Computed properties of Ge2Sn5C5 (P3m1)

This crystal was modelled from Ge2Si5C5 (P3m1; itself made from C by substitution) by replacing Si by Sn.

rev-vdW-DF2: plane-wave DFT (VASP), gave the structure

Computing times, on virtual CPUs of a shared server
Method | k-points | One run
rev-vdW-DF2 (VASP) | 11×11×1 | 2.2 min on 4 CPUs
One run is the wall time to compute the 12-atom cell from scratch, at fixed geometry with those k-points, plus any analysis of its bands, orbitals and charges, which differs between methods.

An atom moved by 1.1 Å as the cell relaxed, so its bonds may not be those that it was built with. A machine-learned potential finds that this structure, once disturbed, distorts and gains at least 404 meV per atom. The density of states is a broadened average over interpolated bands, and can be 20% or more from the value at the Fermi level itself. The formation energy's elemental references include diamond-cubic C.

The crystal is trigonal (P3m1). Its primitive cell in POSCAR format:
Ge2Sn5C5
1.0
3.201 0 0
-1.6005 2.7722 0
0 0 22.7708
C Sn Ge
5 5 2
Direct
0.3333 0.6667 0.1282
0 0 0.5973
0.3333 0.6667 0.3992
0.6667 0.3333 0.5784
0.3333 0.6667 0.7451
0 0 0.335
0 0 0.4653
0 0 0.6954
0 0 0.8274
0.6667 0.3333 0.9638
0 0 0.0788
0.6667 0.3333 0.186

In rev-vdW-DF2 it is unstable against its elements.

Property | rev-vdW-DF2
Formation energy (eV/atom) | 1.180
Volume per atom (Å³) | 16.84
Density of states within 0.4 eV of E_F (states/eV per atom) | 0.31

It has no band gap in rev-vdW-DF2, and the states at the Fermi level are mainly C p and Sn p.